Relaxed structures: HfW3C4

In HfW3C4, one W atom in 12 (site 2 of 2) was replaced by Zr or Nb. All runs used one cell of 32 atoms, in which the atoms and the lattice relaxed.

HfW3C4 (P-1), relaxed in r2SCAN:
{"group": "P-1", "cell": {"a": 3.112, "b": 5.398, "c": 5.473, "alpha": 81.28, "beta": 89.99, "gamma": 73.25}, "sites": [["C", "2i", 0.1202, 0.7589, 0.3734], ["C", "2i", 0.3659, 0.2679, 0.1298], ["Hf", "1a", 0, 0, 0], ["W", "1f", 0.5, 0, 0.5], ["W", "2i", 0.2476, 0.5064, 0.7203]]}

HfW3C4 (P-1), relaxed in PBEsol:
{"group": "P-1", "cell": {"a": 3.1, "b": 5.373, "c": 5.431, "alpha": 80.96, "beta": 90.0, "gamma": 73.25}, "sites": [["C", "2i", 0.1211, 0.758, 0.3747], ["C", "2i", 0.3658, 0.2686, 0.1284], ["Hf", "1a", 0, 0, 0], ["W", "1f", 0.5, 0, 0.5], ["W", "2i", 0.2478, 0.5041, 0.7241]]}

Zr substituting for W (site 2 of 2) in HfW3C4 (P-1), 1 in 12, relaxed in r2SCAN:
{"group": "P-1", "cell": {"a": 7.006, "b": 7.101, "c": 8.276, "alpha": 90.69, "beta": 114.6, "gamma": 107.43}, "sites": [["C", "2i", 0.0659, 0.4705, 0.3318], ["C", "2i", 0.067, 0.9639, 0.8341], ["C", "2i", 0.1798, 0.4006, 0.0282], ["C", "2i", 0.1856, 0.9054, 0.5283], ["C", "2i", 0.3047, 0.8439, 0.2254], ["C", "2i", 0.3126, 0.3508, 0.7158], ["C", "2i", 0.4329, 0.2846, 0.4139], ["C", "2i", 0.4352, 0.7954, 0.9114], ["Hf", "2i", 0.2482, 0.1242, 0.1261], ["Hf", "2i", 0.2483, 0.6321, 0.6231], ["W", "1f", 0.5, 0, 0.5], ["W", "2i", 0.019, 0.2456, 0.7441], ["W", "2i", 0.131, 0.6745, 0.9555], ["W", "2i", 0.1395, 0.1751, 0.4542], ["W", "2i", 0.3733, 0.0753, 0.8018], ["W", "2i", 0.3841, 0.5834, 0.3038], ["Zr", "1e", 0.5, 0.5, 0]]}

Zr substituting for W (site 2 of 2) in HfW3C4 (P-1), 1 in 12, relaxed in PBEsol:
{"group": "P-1", "cell": {"a": 6.968, "b": 7.037, "c": 8.239, "alpha": 90.56, "beta": 114.64, "gamma": 107.43}, "sites": [["C", "2i", 0.0664, 0.467, 0.3327], ["C", "2i", 0.0685, 0.9636, 0.8354], ["C", "2i", 0.1812, 0.402, 0.0292], ["C", "2i", 0.1875, 0.9058, 0.5283], ["C", "2i", 0.3064, 0.8439, 0.2248], ["C", "2i", 0.3099, 0.3478, 0.7155], ["C", "2i", 0.4324, 0.285, 0.4141], ["C", "2i", 0.4347, 0.7952, 0.9113], ["Hf", "2i", 0.2482, 0.1243, 0.1265], ["Hf", "2i", 0.2489, 0.6297, 0.6236], ["W", "1f", 0.5, 0, 0.5], ["W", "2i", 0.0132, 0.2485, 0.7477], ["W", "2i", 0.1296, 0.6766, 0.953], ["W", "2i", 0.1321, 0.1757, 0.4513], ["W", "2i", 0.3748, 0.0748, 0.8028], ["W", "2i", 0.3823, 0.5795, 0.3045], ["Zr", "1e", 0.5, 0.5, 0]]}

Nb substituting for W (site 2 of 2) in HfW3C4 (P-1), 1 in 12, relaxed in r2SCAN:
{"group": "P-1", "cell": {"a": 6.983, "b": 7.08, "c": 8.266, "alpha": 90.8, "beta": 114.63, "gamma": 107.41}, "sites": [["C", "2i", 0.0665, 0.4716, 0.3314], ["C", "2i", 0.067, 0.9638, 0.8329], ["C", "2i", 0.1834, 0.4029, 0.0286], ["C", "2i", 0.1852, 0.9068, 0.5303], ["C", "2i", 0.3038, 0.8454, 0.2263], ["C", "2i", 0.3142, 0.3532, 0.7206], ["C", "2i", 0.4337, 0.2868, 0.413], ["C", "2i", 0.435, 0.7913, 0.9118], ["Hf", "2i", 0.2479, 0.6322, 0.6234], ["Hf", "2i", 0.2487, 0.1263, 0.1254], ["Nb", "1e", 0.5, 0.5, 0], ["W", "1f", 0.5, 0, 0.5], ["W", "2i", 0.0181, 0.2457, 0.7457], ["W", "2i", 0.1369, 0.6769, 0.9566], ["W", "2i", 0.143, 0.1767, 0.4555], ["W", "2i", 0.3799, 0.081, 0.8058], ["W", "2i", 0.3856, 0.584, 0.3038]]}

Nb substituting for W (site 2 of 2) in HfW3C4 (P-1), 1 in 12, relaxed in PBEsol:
{"group": "P-1", "cell": {"a": 6.948, "b": 7.018, "c": 8.227, "alpha": 90.63, "beta": 114.68, "gamma": 107.42}, "sites": [["C", "2i", 0.0672, 0.4678, 0.3326], ["C", "2i", 0.0681, 0.9631, 0.834], ["C", "2i", 0.1849, 0.4034, 0.0296], ["C", "2i", 0.1869, 0.9063, 0.5296], ["C", "2i", 0.3055, 0.8447, 0.2251], ["C", "2i", 0.3121, 0.3502, 0.7205], ["C", "2i", 0.4332, 0.2866, 0.4133], ["C", "2i", 0.4343, 0.7913, 0.9118], ["Hf", "2i", 0.2488, 0.6296, 0.6241], ["Hf", "2i", 0.2488, 0.1254, 0.1256], ["Nb", "1e", 0.5, 0.5, 0], ["W", "1f", 0.5, 0, 0.5], ["W", "2i", 0.0129, 0.2488, 0.7487], ["W", "2i", 0.1327, 0.6771, 0.9532], ["W", "2i", 0.1357, 0.1774, 0.453], ["W", "2i", 0.3795, 0.079, 0.8052], ["W", "2i", 0.3837, 0.5802, 0.3047]]}
